Relaxed structures from a DFT study of C on W's site in WSe2 (P63/mmc)

They can include metastable forms and reference structures, such as a clean host or a free molecule. Learned potentials proposed many of the starting structures, and made any amorphous part.

A periodic cell (CSe36W17), relaxed in r2SCAN+rVV10:
54
Lattice="9.9001 0 0 4.95 8.5737 0 0 0 13.1509" pbc="T T T"
Se 5.03 0.938 1.644
Se 1.742 1.014 1.585
Se 6.626 3.813 1.623
Se 9.848 3.87 1.646
Se 4.914 6.637 1.618
Se 8.187 6.735 1.624
Se 11.487 6.653 1.569
Se 3.273 3.813 1.655
Se 8.46 0.975 1.784
C 9.637 0.462 3.302
W 3.319 1.853 3.282
W 6.65 1.94 3.295
W 4.957 4.738 3.288
W 8.258 4.844 3.291
W 11.498 4.789 3.285
W 13.055 7.524 3.293
W 9.893 7.595 3.287
W 6.539 7.711 3.284
Se 8.437 0.956 4.823
Se 5.021 0.937 4.932
Se 3.272 3.81 4.915
Se 9.847 3.862 4.925
Se 1.72 1.033 4.962
Se 6.623 3.814 4.959
Se 4.919 6.634 4.959
Se 11.482 6.646 5.008
Se 8.183 6.741 4.951
Se 3.304 1.915 8.197
Se 6.607 1.914 8.198
Se 9.906 1.919 8.201
Se 4.951 4.773 8.201
Se 8.253 4.777 8.196
Se 11.55 4.772 8.197
Se 6.598 7.637 8.2
Se 9.9 7.631 8.203
Se 13.203 7.634 8.199
W 1.66 0.97 9.864
W 4.958 0.969 9.862
W 8.261 0.969 9.862
W 3.305 3.824 9.863
W 6.61 3.826 9.861
W 9.905 3.83 9.862
W 4.956 6.684 9.863
W 8.251 6.684 9.863
W 11.558 6.682 9.862
Se 3.305 1.915 11.529
Se 6.607 1.915 11.526
Se 9.905 1.92 11.525
Se 4.953 4.771 11.524
Se 8.252 4.776 11.526
Se 11.551 4.773 11.526
Se 6.599 7.635 11.526
Se 9.901 7.631 11.522
Se 13.202 7.635 11.526

A periodic cell (CSe36W17, atomic moments summing to 1.5 μB), relaxed in r2SCAN+rVV10:
54
Lattice="9.9001 0 0 4.95 8.5737 0 0 0 13.1509" pbc="T T T"
Se 11.487 6.663 1.548
Se 5.049 0.926 1.614
Se 1.775 1.012 1.58
Se 6.604 3.819 1.621
Se 4.911 6.644 1.624
Se 8.199 6.736 1.62
Se 3.263 3.803 1.658
Se 9.858 3.846 1.717
Se 8.456 0.992 1.794
C 9.622 0.458 3.308
W 3.355 1.817 3.282
W 6.62 1.926 3.295
W 4.938 4.735 3.287
W 11.519 4.838 3.284
W 8.194 4.857 3.292
W 13.038 7.522 3.293
W 9.911 7.599 3.287
W 6.545 7.721 3.284
Se 8.429 0.967 4.82
Se 3.261 3.8 4.911
Se 9.847 3.841 4.854
Se 5.039 0.924 4.963
Se 1.754 1.031 4.96
Se 6.599 3.822 4.961
Se 4.915 6.639 4.953
Se 8.195 6.744 4.953
Se 11.484 6.654 5.03
Se 3.305 1.915 8.197
Se 6.609 1.915 8.199
Se 9.907 1.919 8.2
Se 4.95 4.773 8.199
Se 8.254 4.776 8.197
Se 11.55 4.772 8.199
Se 6.598 7.637 8.2
Se 9.901 7.632 8.205
Se 13.202 7.634 8.199
W 1.66 0.97 9.864
W 4.96 0.97 9.862
W 8.263 0.969 9.862
W 3.306 3.824 9.863
W 6.608 3.827 9.861
W 9.905 3.827 9.863
W 4.955 6.684 9.862
W 8.252 6.684 9.862
W 11.558 6.682 9.862
Se 3.306 1.915 11.528
Se 6.61 1.916 11.525
Se 9.906 1.919 11.525
Se 4.951 4.773 11.524
Se 8.252 4.776 11.526
Se 11.55 4.773 11.526
Se 6.598 7.635 11.525
Se 9.901 7.631 11.52
Se 13.203 7.635 11.526

A periodic cell (CSe36W17, charge +2), relaxed in r2SCAN+rVV10:
54
Lattice="9.9001 0 0 4.95 8.5737 0 0 0 13.1509" pbc="T T T"
Se 1.755 0.896 1.513
Se 4.967 0.9 1.485
Se 8.186 0.916 1.538
Se 8.328 6.596 1.521
Se 4.964 6.686 1.516
Se 3.224 3.818 1.587
Se 6.654 3.852 1.575
Se 11.492 6.589 1.552
Se 9.906 3.158 2.334
W 6.661 7.597 3.147
W 13.144 7.612 3.139
W 3.401 1.87 3.167
W 6.507 1.919 3.178
W 4.942 4.77 3.191
W 9.901 7.606 3.236
W 11.565 4.84 3.344
W 8.21 4.87 3.34
C 9.902 2.208 4.122
Se 1.575 1.085 4.746
Se 8.331 1.099 4.731
Se 4.959 6.731 4.799
Se 4.962 0.943 4.926
Se 3.328 3.808 4.883
Se 6.565 3.824 4.893
Se 8.213 6.786 4.977
Se 11.589 6.77 4.953
Se 9.88 3.945 5.119
Se 3.299 1.894 8.204
Se 6.599 1.896 8.206
Se 9.898 1.894 8.205
Se 4.949 4.759 8.207
Se 8.242 4.762 8.208
Se 11.554 4.759 8.205
Se 6.595 7.615 8.21
Se 9.899 7.616 8.21
Se 13.204 7.618 8.207
W 1.655 0.953 9.87
W 4.955 0.951 9.872
W 8.253 0.954 9.869
W 3.303 3.805 9.865
W 6.606 3.809 9.866
W 9.903 3.807 9.855
W 4.954 6.669 9.873
W 8.251 6.666 9.869
W 11.559 6.668 9.867
Se 3.295 1.897 11.525
Se 6.603 1.9 11.526
Se 9.897 1.906 11.525
Se 4.946 4.753 11.523
Se 8.256 4.75 11.522
Se 11.544 4.752 11.519
Se 6.601 7.618 11.526
Se 9.901 7.608 11.519
Se 13.195 7.619 11.525

A periodic cell (CSe36W17, charge -2), relaxed in r2SCAN+rVV10:
54
Lattice="9.9001 0 0 4.95 8.5737 0 0 0 13.1509" pbc="T T T"
Se 11.494 6.667 1.534
Se 5.076 0.932 1.619
Se 1.813 1 1.583
Se 6.567 3.836 1.603
Se 4.905 6.648 1.636
Se 3.208 3.787 1.686
Se 9.847 3.854 1.657
Se 8.2 6.71 1.655
Se 8.47 1.012 1.785
C 9.626 0.431 3.278
W 3.377 1.785 3.291
W 6.652 1.961 3.285
W 4.909 4.735 3.287
W 8.17 4.781 3.285
W 11.42 4.859 3.288
W 13.013 7.546 3.287
W 9.94 7.6 3.288
W 6.565 7.743 3.291
Se 8.487 1.024 4.772
Se 3.209 3.788 4.892
Se 9.849 3.851 4.918
Se 4.903 6.649 4.942
Se 8.202 6.703 4.92
Se 5.081 0.93 4.955
Se 1.828 0.985 5.015
Se 6.568 3.835 4.968
Se 11.495 6.668 5.041
Se 3.308 1.916 8.194
Se 6.609 1.917 8.198
Se 9.909 1.921 8.198
Se 4.948 4.775 8.196
Se 8.253 4.775 8.191
Se 11.548 4.773 8.193
Se 6.6 7.635 8.196
Se 9.899 7.631 8.202
Se 13.203 7.636 8.197
W 1.665 0.969 9.863
W 4.959 0.97 9.864
W 8.264 0.97 9.864
W 3.303 3.824 9.864
W 6.607 3.83 9.863
W 9.904 3.832 9.864
W 4.956 6.685 9.864
W 8.249 6.68 9.864
W 11.558 6.681 9.864
Se 3.307 1.914 11.535
Se 6.61 1.918 11.529
Se 9.91 1.92 11.528
Se 4.948 4.774 11.53
Se 8.252 4.775 11.535
Se 11.549 4.774 11.533
Se 6.6 7.636 11.532
Se 9.899 7.63 11.525
Se 13.202 7.635 11.53

A periodic cell (CSe36W17, charge -2, atomic moments summing to 1.6 μB), relaxed in r2SCAN+rVV10:
54
Lattice="9.9001 0 0 4.95 8.5737 0 0 0 13.1509" pbc="T T T"
Se 11.471 6.633 1.539
Se 5.04 0.926 1.606
Se 1.793 1.025 1.562
Se 6.613 3.829 1.63
Se 9.847 3.851 1.639
Se 4.905 6.657 1.629
Se 8.185 6.741 1.646
Se 3.267 3.8 1.663
Se 8.447 0.984 1.783
C 9.573 0.39 3.287
W 3.386 1.842 3.288
W 6.614 1.913 3.286
W 4.936 4.749 3.287
W 8.245 4.835 3.285
W 11.494 4.815 3.287
W 12.988 7.517 3.288
W 9.914 7.602 3.287
W 6.542 7.773 3.289
Se 8.449 0.984 4.79
Se 3.267 3.801 4.911
Se 6.614 3.827 4.941
Se 9.847 3.84 4.925
Se 4.905 6.656 4.948
Se 8.186 6.735 4.929
Se 5.043 0.924 4.969
Se 1.801 1.019 5.023
Se 11.471 6.631 5.035
Se 3.308 1.918 8.194
Se 6.609 1.917 8.199
Se 9.909 1.922 8.199
Se 4.952 4.777 8.196
Se 8.254 4.778 8.193
Se 11.549 4.772 8.194
Se 6.6 7.637 8.196
Se 9.899 7.632 8.203
Se 13.204 7.636 8.197
W 1.665 0.971 9.864
W 4.958 0.972 9.864
W 8.264 0.97 9.863
W 3.306 3.825 9.864
W 6.609 3.83 9.863
W 9.905 3.832 9.865
W 4.957 6.685 9.865
W 8.249 6.682 9.865
W 11.559 6.68 9.862
Se 3.307 1.916 11.536
Se 6.611 1.917 11.529
Se 9.908 1.92 11.529
Se 4.954 4.775 11.531
Se 8.253 4.776 11.535
Se 11.551 4.774 11.532
Se 6.601 7.638 11.532
Se 9.901 7.63 11.525
Se 13.202 7.635 11.53

A periodic cell (CSe36W17, charge -4), relaxed in r2SCAN+rVV10:
54
Lattice="9.9001 0 0 4.95 8.5737 0 0 0 13.1509" pbc="T T T"
Se 11.474 6.635 1.509
Se 5.058 0.918 1.582
Se 1.811 1.035 1.563
Se 6.58 3.85 1.603
Se 9.855 3.823 1.643
Se 4.902 6.675 1.637
Se 3.243 3.786 1.683
Se 8.193 6.727 1.659
Se 8.448 1.012 1.798
C 9.569 0.368 3.281
W 3.436 1.813 3.293
W 6.596 1.942 3.28
W 4.922 4.756 3.281
W 8.195 4.791 3.275
W 11.466 4.854 3.284
W 12.964 7.52 3.284
W 9.941 7.598 3.284
W 6.556 7.796 3.289
Se 8.452 1.012 4.764
Se 3.244 3.794 4.888
Se 9.858 3.799 4.898
Se 4.901 6.674 4.933
Se 8.199 6.714 4.905
Se 5.068 0.912 4.99
Se 6.586 3.849 4.951
Se 1.847 1.004 5.055
Se 11.478 6.633 5.056
Se 3.299 1.915 8.181
Se 6.61 1.926 8.202
Se 9.906 1.926 8.205
Se 4.951 4.78 8.192
Se 8.254 4.781 8.189
Se 11.55 4.761 8.184
Se 6.601 7.626 8.191
Se 9.905 7.639 8.211
Se 13.206 7.634 8.198
W 1.673 0.964 9.864
W 4.947 1.001 9.868
W 8.261 0.966 9.866
W 3.302 3.815 9.866
W 6.611 3.838 9.866
W 9.905 3.846 9.869
W 4.959 6.686 9.87
W 8.248 6.679 9.869
W 11.574 6.655 9.863
Se 6.613 1.923 11.533
Se 9.908 1.92 11.526
Se 4.954 4.776 11.543
Se 11.551 4.767 11.549
Se 6.603 7.637 11.542
Se 9.909 7.637 11.522
Se 13.201 7.632 11.534
Se 3.298 1.914 11.555
Se 8.248 4.782 11.551

A periodic cell (CSe36W17, charge -3, atomic moments summing to 0.8 μB), relaxed in r2SCAN+rVV10:
54
Lattice="9.9001 0 0 4.95 8.5737 0 0 0 13.1509" pbc="T T T"
Se 11.483 6.648 1.523
Se 5.071 0.924 1.598
Se 1.821 1.011 1.559
Se 6.575 3.844 1.605
Se 9.851 3.833 1.646
Se 4.902 6.666 1.635
Se 3.232 3.786 1.683
Se 8.195 6.715 1.662
Se 8.458 1.015 1.796
C 9.586 0.402 3.289
W 3.413 1.802 3.291
W 6.622 1.953 3.286
W 4.917 4.75 3.286
W 8.183 4.783 3.283
W 11.449 4.854 3.288
W 12.984 7.534 3.288
W 9.941 7.601 3.287
W 6.558 7.777 3.29
Se 8.459 1.013 4.78
Se 3.233 3.789 4.894
Se 9.853 3.822 4.917
Se 4.902 6.664 4.944
Se 8.198 6.708 4.91
Se 5.073 0.921 4.978
Se 1.833 1.001 5.032
Se 6.577 3.844 4.963
Se 11.483 6.646 5.051
Se 3.307 1.917 8.189
Se 6.611 1.919 8.198
Se 9.909 1.923 8.197
Se 4.95 4.777 8.193
Se 8.255 4.777 8.188
Se 11.547 4.771 8.189
Se 6.601 7.634 8.193
Se 9.9 7.634 8.202
Se 13.204 7.636 8.194
W 1.667 0.969 9.862
W 4.956 0.978 9.865
W 8.264 0.969 9.863
W 3.303 3.823 9.863
W 6.609 3.832 9.863
W 9.904 3.834 9.865
W 4.956 6.685 9.865
W 8.248 6.679 9.864
W 11.562 6.676 9.862
Se 3.306 1.915 11.54
Se 6.612 1.919 11.53
Se 9.91 1.92 11.529
Se 4.95 4.775 11.534
Se 8.253 4.777 11.54
Se 11.549 4.773 11.536
Se 6.601 7.637 11.534
Se 9.901 7.631 11.525
Se 13.202 7.635 11.532

A periodic cell (CSe36W17, charge -1, atomic moments summing to 0.8 μB), relaxed in r2SCAN+rVV10:
54
Lattice="9.9001 0 0 4.95 8.5737 0 0 0 13.1509" pbc="T T T"
Se 5.057 0.922 1.62
Se 1.785 1.004 1.586
Se 6.606 3.814 1.624
Se 9.844 3.872 1.641
Se 4.909 6.634 1.629
Se 11.488 6.65 1.552
Se 8.194 6.724 1.636
Se 3.242 3.791 1.668
Se 8.471 0.988 1.787
C 9.628 0.43 3.291
W 3.361 1.803 3.286
W 6.644 1.918 3.29
W 4.931 4.724 3.287
W 8.221 4.828 3.288
W 11.467 4.816 3.284
W 13.028 7.524 3.289
W 9.916 7.593 3.287
W 6.551 7.722 3.287
Se 8.464 0.978 4.799
Se 3.241 3.789 4.903
Se 9.842 3.862 4.924
Se 4.91 6.632 4.947
Se 8.193 6.724 4.94
Se 5.055 0.92 4.957
Se 1.785 1.005 4.986
Se 6.604 3.814 4.953
Se 11.485 6.645 5.022
Se 3.305 1.91 8.197
Se 6.607 1.91 8.2
Se 9.906 1.915 8.201
Se 4.949 4.767 8.2
Se 8.252 4.771 8.196
Se 11.548 4.767 8.197
Se 6.598 7.63 8.2
Se 9.899 7.626 8.204
Se 13.203 7.628 8.2
W 1.661 0.964 9.865
W 4.958 0.964 9.864
W 8.262 0.963 9.864
W 3.304 3.818 9.864
W 6.608 3.822 9.864
W 9.904 3.825 9.864
W 4.955 6.677 9.865
W 8.249 6.677 9.864
W 11.557 6.676 9.864
Se 3.305 1.909 11.533
Se 6.608 1.91 11.528
Se 9.906 1.914 11.528
Se 4.95 4.766 11.529
Se 8.251 4.771 11.531
Se 11.549 4.768 11.53
Se 6.598 7.63 11.53
Se 9.899 7.625 11.524
Se 13.202 7.628 11.528

A periodic cell (CSe36W17, charge +1, atomic moments summing to 0.8 μB), relaxed in r2SCAN+rVV10:
54
Lattice="9.9001 0 0 4.95 8.5737 0 0 0 13.1509" pbc="T T T"
Se 1.774 0.856 1.487
Se 5.101 0.944 1.609
Se 3.259 3.792 1.572
Se 6.629 3.797 1.648
Se 9.861 3.929 1.599
Se 4.917 6.621 1.589
Se 8.235 6.674 1.599
Se 11.597 6.744 1.604
Se 8.722 1.227 2.052
W 3.317 1.833 3.153
W 11.48 4.812 3.22
W 6.524 7.59 3.244
W 4.911 4.707 3.269
W 8.21 4.832 3.322
W 9.913 7.623 3.265
W 6.631 1.938 3.358
W 13.229 7.547 3.353
C 9.714 0.658 3.634
Se 1.436 1.085 4.694
Se 4.912 0.936 4.935
Se 3.199 3.741 4.85
Se 9.837 3.886 4.909
Se 8.192 6.765 4.942
Se 8.275 0.891 5.042
Se 6.575 3.827 4.987
Se 4.947 6.546 5
Se 11.52 6.638 4.964
Se 3.297 1.911 8.196
Se 6.603 1.91 8.191
Se 9.909 1.919 8.201
Se 4.947 4.766 8.2
Se 8.253 4.774 8.193
Se 11.548 4.769 8.195
Se 6.598 7.635 8.199
Se 9.9 7.627 8.198
Se 13.204 7.623 8.198
W 1.656 0.966 9.867
W 4.957 0.966 9.856
W 8.26 0.966 9.852
W 3.302 3.821 9.861
W 6.609 3.821 9.854
W 9.904 3.828 9.861
W 4.955 6.678 9.859
W 8.253 6.681 9.858
W 11.557 6.679 9.858
Se 3.306 1.911 11.524
Se 6.608 1.911 11.515
Se 9.896 1.916 11.522
Se 4.952 4.765 11.517
Se 8.248 4.773 11.519
Se 11.548 4.774 11.523
Se 6.598 7.628 11.519
Se 9.902 7.629 11.516
Se 13.201 7.634 11.518

A periodic cell (CSe36W17, charge +1, atomic moments summing to 0.9 μB), relaxed in r2SCAN+rVV10:
54
Lattice="9.9001 0 0 4.95 8.5737 0 0 0 13.1509" pbc="T T T"
Se 3.255 3.824 1.535
Se 8.258 6.703 1.514
Se 1.706 0.881 1.567
Se 5.061 0.983 1.596
Se 6.578 3.805 1.578
Se 9.833 3.96 1.567
Se 4.901 6.7 1.574
Se 11.596 6.802 1.59
Se 8.865 1.347 2.361
W 3.304 1.872 3.153
W 4.897 4.764 3.228
W 8.131 4.845 3.226
W 11.492 4.835 3.154
W 6.582 7.525 3.217
W 9.886 7.646 3.238
W 6.576 1.984 3.349
W 13.225 7.611 3.344
C 9.694 1.816 4.164
Se 1.503 0.95 4.76
Se 9.802 3.732 4.767
Se 3.199 3.79 4.81
Se 4.875 0.965 4.928
Se 6.524 3.883 4.945
Se 4.944 6.617 4.941
Se 8.239 6.704 4.935
Se 11.493 6.651 4.933
Se 8.193 0.945 5.132
Se 3.306 1.906 8.208
Se 6.6 1.909 8.206
Se 9.912 1.908 8.208
Se 4.952 4.759 8.211
Se 8.259 4.765 8.21
Se 11.555 4.759 8.21
Se 6.608 7.62 8.211
Se 9.905 7.62 8.212
Se 13.209 7.615 8.207
W 1.665 0.959 9.87
W 4.962 0.961 9.868
W 8.264 0.961 9.857
W 3.31 3.814 9.873
W 6.614 3.817 9.869
W 9.911 3.816 9.871
W 4.965 6.674 9.87
W 8.263 6.674 9.873
W 11.564 6.673 9.867
Se 3.306 1.9 11.533
Se 6.611 1.903 11.524
Se 9.901 1.901 11.524
Se 4.955 4.761 11.528
Se 8.258 4.761 11.528
Se 11.551 4.765 11.529
Se 6.606 7.626 11.528
Se 9.911 7.623 11.524
Se 13.206 7.627 11.519

A periodic cell (CSe36W17, charge +1, atomic moments summing to 0.8 μB), relaxed in r2SCAN+rVV10:
54
Lattice="9.9001 0 0 4.95 8.5737 0 0 0 13.1509" pbc="T T T"
Se 6.658 3.831 1.527
Se 9.941 4.019 1.465
Se 8.22 6.824 1.538
Se 8.184 0.932 1.576
Se 4.845 1.002 1.561
Se 3.345 3.836 1.56
Se 4.973 6.72 1.611
Se 11.563 6.728 1.563
Se 1.188 1.243 2.044
W 8.321 4.857 3.112
W 6.569 1.857 3.17
W 5.01 4.774 3.23
W 11.63 4.791 3.201
W 9.884 7.672 3.232
W 3.346 1.993 3.333
W 6.606 7.614 3.32
W 13.177 7.579 3.283
C 11.059 2.292 3.684
Se 9.942 3.606 4.673
Se 8.243 0.905 4.848
Se 6.733 3.799 4.799
Se 5.011 0.981 4.933
Se 8.317 6.646 4.929
Se 11.511 6.644 4.911
Se 4.967 6.658 4.939
Se 1.726 0.946 5.022
Se 3.399 3.906 4.962
Se 3.296 1.896 8.166
Se 6.594 1.891 8.165
Se 9.884 1.894 8.164
Se 4.948 4.749 8.167
Se 8.246 4.744 8.166
Se 11.538 4.749 8.163
Se 6.592 7.608 8.161
Se 9.894 7.607 8.167
Se 13.189 7.609 8.16
W 1.643 0.948 9.819
W 4.948 0.946 9.827
W 8.245 0.942 9.828
W 3.298 3.803 9.824
W 6.599 3.798 9.829
W 9.898 3.8 9.831
W 4.945 6.662 9.822
W 8.247 6.659 9.824
W 11.549 6.659 9.825
Se 3.287 1.892 11.484
Se 6.592 1.886 11.492
Se 9.893 1.888 11.49
Se 11.545 4.75 11.485
Se 4.944 4.752 11.483
Se 8.242 4.752 11.487
Se 6.589 7.614 11.48
Se 9.892 7.609 11.485
Se 13.193 7.607 11.487

A periodic cell (CSe36W17), relaxed in r2SCAN+rVV10:
54
Lattice="9.9001 0 0 4.95 8.5737 0 0 0 13.1509" pbc="T T T"
Se 8.187 0.848 1.492
Se 6.671 3.817 1.592
Se 9.954 3.904 1.615
Se 5.035 6.629 1.638
Se 8.242 6.739 1.625
Se 11.573 6.664 1.597
Se 4.884 0.948 1.659
Se 3.305 3.803 1.653
Se 1.26 1.198 2.071
W 6.656 1.877 3.177
W 13.236 7.566 3.235
W 4.996 4.701 3.291
W 8.331 4.795 3.259
W 11.59 4.813 3.3
W 9.934 7.594 3.288
W 3.307 1.952 3.371
W 6.643 7.564 3.387
C 10.18 0.653 3.675
Se 8.524 1.04 4.69
Se 5.059 0.947 4.919
Se 6.716 3.754 4.889
Se 9.949 3.836 4.889
Se 3.341 3.838 4.987
Se 4.966 6.567 4.986
Se 8.326 6.642 4.99
Se 11.619 6.726 4.972
Se 1.719 0.908 5.062
Se 3.301 1.918 8.221
Se 6.605 1.917 8.228
Se 9.895 1.923 8.23
Se 4.955 4.774 8.225
Se 8.254 4.775 8.223
Se 11.545 4.779 8.221
Se 6.599 7.631 8.226
Se 9.903 7.634 8.227
Se 13.203 7.638 8.228
W 1.655 0.974 9.881
W 4.958 0.973 9.885
W 8.257 0.972 9.894
W 3.305 3.831 9.882
W 6.611 3.829 9.888
W 9.908 3.833 9.889
W 4.957 6.685 9.886
W 8.258 6.686 9.885
W 11.56 6.687 9.886
Se 3.298 1.919 11.543
Se 9.904 1.921 11.548
Se 4.949 4.773 11.546
Se 8.254 4.779 11.55
Se 11.551 4.777 11.548
Se 6.599 7.638 11.542
Se 9.902 7.634 11.545
Se 13.203 7.632 11.549
Se 6.599 1.917 11.553

A periodic cell (CSe36W17), relaxed in r2SCAN+rVV10:
54
Lattice="9.9001 0 0 4.95 8.5737 0 0 0 13.1509" pbc="T T T"
Se 3.238 3.728 1.548
Se 8.251 6.622 1.54
Se 1.718 0.799 1.576
Se 5.08 0.9 1.596
Se 6.571 3.733 1.591
Se 9.841 3.882 1.567
Se 4.909 6.605 1.585
Se 11.61 6.731 1.597
Se 8.886 1.272 2.366
W 3.319 1.763 3.165
W 4.879 4.671 3.24
W 8.131 4.753 3.246
W 11.477 4.768 3.162
W 6.569 7.443 3.246
W 9.898 7.57 3.243
W 6.599 1.907 3.349
W 13.248 7.541 3.347
C 9.713 1.745 4.164
Se 1.503 0.865 4.777
Se 3.176 3.692 4.815
Se 9.797 3.65 4.778
Se 4.901 0.882 4.941
Se 8.245 6.619 4.94
Se 11.508 6.581 4.936
Se 6.515 3.8 4.952
Se 4.94 6.522 4.954
Se 8.22 0.879 5.136
Se 3.299 1.901 8.213
Se 6.595 1.905 8.212
Se 9.907 1.906 8.213
Se 4.944 4.756 8.216
Se 8.251 4.761 8.212
Se 11.549 4.758 8.214
Se 6.601 7.617 8.214
Se 9.902 7.619 8.215
Se 13.202 7.611 8.215
W 1.656 0.953 9.879
W 4.955 0.955 9.877
W 8.257 0.956 9.866
W 3.301 3.809 9.88
W 6.605 3.812 9.876
W 9.904 3.812 9.879
W 4.956 6.668 9.877
W 8.255 6.67 9.877
W 11.556 6.669 9.877
Se 3.301 1.897 11.542
Se 6.608 1.9 11.536
Se 9.896 1.899 11.539
Se 4.949 4.758 11.538
Se 8.251 4.759 11.536
Se 11.545 4.763 11.542
Se 6.6 7.619 11.538
Se 9.904 7.618 11.536
Se 13.203 7.627 11.535

A periodic cell (CSe36W17, atomic moments summing to 1.7 μB), relaxed in r2SCAN+rVV10:
54
Lattice="9.9001 0 0 4.95 8.5737 0 0 0 13.1509" pbc="T T T"
Se 8.19 0.859 1.489
Se 4.894 0.93 1.607
Se 6.661 3.802 1.603
Se 9.924 3.926 1.599
Se 5.024 6.62 1.628
Se 8.237 6.748 1.633
Se 11.574 6.666 1.618
Se 3.287 3.778 1.679
Se 1.298 1.203 2.057
W 6.617 1.843 3.193
W 8.307 4.8 3.248
W 13.261 7.574 3.238
W 4.986 4.705 3.294
W 11.572 4.825 3.329
W 9.926 7.622 3.297
W 3.368 1.886 3.378
W 6.632 7.563 3.391
C 10.214 0.682 3.663
Se 8.547 1.099 4.662
Se 6.703 3.755 4.888
Se 9.965 3.868 4.94
Se 5.069 0.927 4.984
Se 3.329 3.813 4.985
Se 4.962 6.571 5.001
Se 8.318 6.625 4.992
Se 11.625 6.741 4.966
Se 1.726 0.908 5.069
Se 3.301 1.918 8.217
Se 6.607 1.917 8.223
Se 9.896 1.924 8.223
Se 4.953 4.774 8.22
Se 8.252 4.775 8.218
Se 11.548 4.778 8.214
Se 6.6 7.631 8.221
Se 9.902 7.634 8.221
Se 13.204 7.641 8.218
W 1.652 0.972 9.877
W 4.955 0.971 9.882
W 8.258 0.971 9.889
W 3.303 3.828 9.879
W 6.607 3.828 9.883
W 9.906 3.833 9.884
W 4.955 6.684 9.88
W 8.254 6.684 9.881
W 11.559 6.685 9.878
Se 3.295 1.917 11.543
Se 6.6 1.917 11.547
Se 9.904 1.922 11.548
Se 4.948 4.774 11.543
Se 8.252 4.779 11.547
Se 11.552 4.778 11.543
Se 6.599 7.64 11.542
Se 9.903 7.631 11.54
Se 13.204 7.63 11.543

A periodic cell (CSe36W17, charge -1, atomic moments summing to 0.8 μB), relaxed in r2SCAN+rVV10:
54
Lattice="9.9001 0 0 4.95 8.5737 0 0 0 13.1509" pbc="T T T"
Se 9.949 3.906 1.538
Se 5.035 1 1.629
Se 3.36 3.844 1.611
Se 6.557 3.87 1.614
Se 8.279 6.767 1.601
Se 11.611 6.795 1.629
Se 1.7 1 1.696
Se 4.974 6.791 1.691
Se 8.51 1.15 1.952
C 9.037 2.805 2.93
W 8.265 4.849 3.202
W 11.617 4.819 3.224
W 3.38 1.937 3.29
W 4.947 4.837 3.298
W 6.674 7.659 3.327
W 9.921 7.664 3.298
W 6.584 1.963 3.368
W 13.202 7.664 3.405
Se 9.965 3.414 4.534
Se 3.313 3.845 4.936
Se 6.64 3.912 4.949
Se 1.758 0.95 4.975
Se 4.957 0.982 4.987
Se 8.32 6.646 4.96
Se 11.528 6.649 4.973
Se 5.011 6.731 4.989
Se 8.14 0.946 5.111
Se 3.316 1.903 8.2
Se 6.613 1.904 8.199
Se 9.92 1.902 8.202
Se 4.964 4.757 8.207
Se 8.269 4.757 8.212
Se 11.563 4.755 8.211
Se 6.619 7.619 8.201
Se 9.914 7.619 8.208
Se 13.216 7.617 8.2
W 1.678 0.953 9.865
W 4.971 0.96 9.867
W 8.272 0.956 9.858
W 3.323 3.808 9.873
W 6.621 3.81 9.87
W 9.922 3.808 9.873
W 4.975 6.671 9.867
W 8.27 6.673 9.87
W 11.574 6.672 9.867
Se 3.314 1.896 11.538
Se 6.62 1.899 11.53
Se 9.917 1.892 11.525
Se 4.968 4.761 11.532
Se 8.264 4.76 11.529
Se 11.565 4.761 11.53
Se 6.615 7.622 11.533
Se 9.918 7.62 11.528
Se 13.218 7.623 11.524

A periodic cell (CSe36W17, charge -1, atomic moments summing to 0.8 μB), relaxed in r2SCAN+rVV10:
54
Lattice="9.9001 0 0 4.95 8.5737 0 0 0 13.1509" pbc="T T T"
Se 1.678 0.903 1.644
Se 4.915 0.947 1.574
Se 8.226 0.984 1.581
Se 6.536 3.879 1.61
Se 8.278 6.602 1.642
Se 4.952 6.655 1.601
Se 11.51 6.651 1.634
Se 3.224 3.788 1.689
Se 9.935 3.544 1.932
C 8.718 2.389 3.019
W 6.526 1.915 3.226
W 13.208 7.617 3.227
W 3.33 1.847 3.305
W 4.887 4.775 3.299
W 6.607 7.577 3.266
W 9.891 7.653 3.296
W 8.233 4.756 3.351
W 11.513 4.8 3.389
Se 8.608 1.188 4.575
Se 1.677 0.913 4.915
Se 4.939 6.7 4.932
Se 5.001 0.964 4.98
Se 3.277 3.777 4.968
Se 6.545 3.817 4.957
Se 8.242 6.69 4.953
Se 11.58 6.778 4.963
Se 9.883 3.97 5.11
Se 3.309 1.889 8.204
Se 6.61 1.892 8.212
Se 9.909 1.887 8.208
Se 8.255 4.75 8.206
Se 4.956 4.751 8.209
Se 11.559 4.753 8.204
Se 6.606 7.607 8.207
Se 9.908 7.609 8.213
Se 13.21 7.613 8.217
W 1.669 0.942 9.869
W 4.962 0.948 9.875
W 8.265 0.95 9.878
W 3.312 3.799 9.871
W 6.613 3.804 9.873
W 9.915 3.803 9.862
W 4.967 6.661 9.875
W 8.261 6.659 9.871
W 11.565 6.66 9.873
Se 3.303 1.889 11.541
Se 6.606 1.896 11.538
Se 9.917 1.894 11.529
Se 4.954 4.747 11.535
Se 8.262 4.746 11.531
Se 11.554 4.746 11.53
Se 6.612 7.61 11.539
Se 9.907 7.605 11.533
Se 13.208 7.609 11.536
